SbAl2NP2 (I-4m2)

This crystal was modelled from InAl2NAs2 (I-4m2; itself made from AlAs by substitution) by replacing As by P, then replacing In by Sb.

Structure relaxed by PBE in the program VASP. Relaxed separately: the machine-learned potential PET-OMAD-S.

Computing times, on virtual CPUs of a shared server
Method | k-points | One run
PBE (VASP) | 10×10×10 | 4.5 min on 1 CPU
r2SCAN (VASP) | 10×10×10 | 19 min on 1 CPU
HSE06 (VASP) | 5×5×5 | 8.7 min on 8 CPUs
PET-OMAD-S | n/a | under 1 s on 1 CPU
One run is the wall time to compute the 6-atom cell from scratch, at fixed geometry with those k-points, plus any analysis of its bands, orbitals and charges, which differs between methods.

A machine-learned potential finds that this structure, once disturbed, distorts and gains at least 83 meV per atom. The density of states is a broadened average over interpolated bands, and can be 20% or more from the value at the Fermi level itself. The orbitals' densities at the program's own Fermi level add up to more than the PBE density of states. Two such values in three are over 10% too low, and some by half. The formation energy's elemental references include orthorhombic P.

Method | Formation energy (eV/atom) | Volume per atom (Å³) | Density of states at E_F (states/eV per atom)
PBE | −0.221 | 18.78 | 0.23
PET-OMAD-S | −0.217 | 18.15 | n/a

It has no band gap in PBE.

At 0 K, PET-OMAD-S finds it unstable against strain.

data_SbAl2NP2
_symmetry_space_group_name_H-M 'I-4m2'
_symmetry_Int_Tables_number 119
_cell_length_a 3.697
_cell_length_b 3.697
_cell_length_c 16.494
_cell_angle_alpha 90
_cell_angle_beta 90
_cell_angle_gamma 90
loop_
_atom_site_label
_atom_site_fract_x
_atom_site_fract_y
_atom_site_fract_z
N1 0.5 0 0.25
Al1 0 0 0.2957
P1 0 0.5 0.1153
Sb1 0 0 0